Computed properties of Al2GeS (I-42d)

The starting structure is a calculated one from the Alexandria database (agm002789286).

Method
HSE06: hybrid DFT (our DFT code), gave the structure
r2SCAN: meta-GGA DFT (our DFT code), relaxed for itself
PBE0+SOC: hybrid DFT (our DFT code), relaxed for itself
SevenNet-l3i5: machine-learned potential, relaxed for itself

Computing times, on virtual CPUs of a shared Intel Xeon server
Method | k-points | One run
HSE06 (our DFT code) | 4×4×4 | 2.8 min on 1 CPU
r2SCAN (our DFT code) | 6×6×6 | 51 s on 1 CPU
mBJ (VASP) | 6×6×6 | not given
PBE0+SOC (our DFT code) | 3×3×3 | 4.4 min on 2 CPUs
SevenNet-l3i5 | n/a | under 1 s on 1 CPU
One run is the wall time to compute the 8-atom cell from scratch, at fixed geometry with those k-points, plus any analysis of its bands, orbitals and charges, which differs between methods. Semilocal runs correct the energies, forces and stresses of HSE06 (our DFT code) and PBE0+SOC (our DFT code) for a coarse k-mesh, and a single run's time leaves them out.

The PBE0+SOC k-mesh misses a band edge, which was reached by a step of 0.25 eV along the r2SCAN bands. The formation energy's elemental references include the S8 molecule. PBE0 is a global hybrid on PBE. PBE0 typically makes a semiconductor's gap 0.5 eV too wide.

Structure
data_Al2GeS
_symmetry_space_group_name_H-M 'I-42d'
_symmetry_Int_Tables_number 122
_cell_length_a 5.571
_cell_length_b 5.571
_cell_length_c 11.328
_cell_angle_alpha 90
_cell_angle_beta 90
_cell_angle_gamma 90
loop_
_atom_site_label
_atom_site_fract_x
_atom_site_fract_y
_atom_site_fract_z
Al1 0.25 0.25 0.375
S1 0 0 0.5
Ge1 0 0 0

Al has 2 Ge at 2.43 and 2 S at 2.43 Å.

Properties
Property | HSE06 | r2SCAN | PBE0+SOC | SevenNet-l3i5
Band gap (eV) | 1.77 | 1.49 | 2.43 | n/a
Formation energy (eV/atom) | −0.485 | −0.518 | n/a | −0.368
Volume per atom (Å³) | 21.97 | 21.89 | 21.94 | 22.85
Bulk modulus (GPa) | n/a | n/a | 69 | 65
Harmonic-mean electron mass (m_e) | n/a | 0.324 | n/a | n/a
Harmonic-mean hole mass (m_e) | n/a | 0.56 | n/a | n/a
Shear modulus (GPa) | n/a | n/a | 37 | 18
Debye temperature from elasticity (K) | n/a | n/a | 418 | 295
Highest TO phonon at Γ (cm⁻¹) | 402 | 400 | 404 | 322

In HSE06 the gap is indirect.

Stability
At 0 K, HSE06 finds no imaginary vibration at the zone centre.